Crystal record: Ru5Ir (Amm2)

This crystal was built from Fe5Ir (Amm2) by replacing Fe by Ru.

Structure relaxed by PBEsol in our DFT code. Also run on that structure: the hybrid HSE06 (our DFT code). Relaxed separately: the machine-learned potential PET-OMat-S.

Computing times, on virtual CPUs of a shared AMD EPYC server
Method | k-points | One run
PBEsol (our DFT code) | 15×10×15 | 2.8 min on 1 CPU
r2SCAN (VASP) | 15×10×15 | not given
HSE06 (our DFT code) | 12×8×12 | 88 s on 12 CPUs
PET-OMat-S | n/a | under 1 s on 1 CPU
One run is the wall time to compute the 6-atom cell from scratch, at fixed geometry with those k-points, plus any analysis of its bands, orbitals and charges, which differs between methods.

HSE06 tends to make a metal's bands too wide and its moments too large, so a GGA is often nearer to measurement. The density of states is a broadened average over interpolated bands, and can be 20% or more from the value at the Fermi level itself.

The crystal is orthorhombic (Amm2). Its primitive cell in JSON:
{"lattice_angstrom": [[0.0, 0.0, 2.6956], [4.2639, 0.0, 0.0], [0.0, 7.0119, -1.3478]], "species": ["Ru", "Ru", "Ru", "Ru", "Ru", "Ir"], "fractional": [[0.0026, 0.0, 0.0052], [0.6711, 0.0, 0.3423], [0.3377, 0.0, 0.6754], [0.7828, 0.5, 0.5656], [0.4467, 0.5, 0.8933], [0.1151, 0.5, 0.2302]]}

At 0 K, PET-OMat-S finds no imaginary vibration in a supercell of 48 atoms.

Property | PBEsol | HSE06 | PET-OMat-S
Formation energy (eV/atom) | −0.037 | n/a | −0.031
Volume per atom (Å³) | 13.43 | n/a | 13.88
Bulk modulus (GPa) | n/a | n/a | 308
Density of states at E_F (states/eV per atom) | 0.74 | 0.59 | n/a

It has no band gap in PBEsol, and the states at the Fermi level are mainly Ru d. It has none in HSE06 either. r2SCAN in our DFT code has no result, as it relaxes the parent to another structure.